Relaxed structures: BaSrW2O8

Biaxial strain was applied to BaSrW2O8 in the (001) plane. Positive strain is tensile. The atoms and the rest of the lattice relaxed, so that the only stress is the imposed one.

BaSrW2O8 (I-4), +0.75% biaxial strain in the (001) plane, relaxed in PBEsol (Quantum ESPRESSO):
{"group": "I-4", "cell": {"a": 5.563, "c": 12.107}, "sites": [["Ba", "2b", 0, 0, 0.5], ["O", "8g", 0.1266, 0.765, 0.9164], ["O", "8g", 0.1464, 0.2722, 0.3306], ["Sr", "2d", 0, 0.5, 0.75], ["W", "2a", 0, 0, 0], ["W", "2c", 0, 0.5, 0.25]]}

BaSrW2O8 (I-4), +1.5% biaxial strain in the (001) plane, relaxed in PBEsol (Quantum ESPRESSO):
{"group": "I-4", "cell": {"a": 5.605, "c": 12.022}, "sites": [["Ba", "2b", 0, 0, 0.5], ["O", "8g", 0.1259, 0.7662, 0.916], ["O", "8g", 0.1457, 0.2739, 0.3311], ["Sr", "2d", 0, 0.5, 0.75], ["W", "2a", 0, 0, 0], ["W", "2c", 0, 0.5, 0.25]]}

BaSrW2O8 (I-4), +2.25% biaxial strain in the (001) plane, relaxed in PBEsol (Quantum ESPRESSO):
{"group": "I-4", "cell": {"a": 5.646, "c": 11.94}, "sites": [["Ba", "2b", 0, 0, 0.5], ["O", "8g", 0.125, 0.7674, 0.9156], ["O", "8g", 0.1447, 0.2755, 0.3316], ["Sr", "2d", 0, 0.5, 0.75], ["W", "2a", 0, 0, 0], ["W", "2c", 0, 0.5, 0.25]]}

BaSrW2O8 (I-4), +2.25% biaxial strain in the (001) plane, other dimensions held, relaxed in PBEsol (Quantum ESPRESSO):
{"group": "I-4", "cell": {"a": 5.646, "c": 12.196}, "sites": [["Ba", "2b", 0, 0, 0.5], ["O", "8g", 0.1216, 0.7659, 0.9171], ["O", "8g", 0.1405, 0.2729, 0.3301], ["Sr", "2d", 0, 0.5, 0.75], ["W", "2a", 0, 0, 0], ["W", "2c", 0, 0.5, 0.25]]}
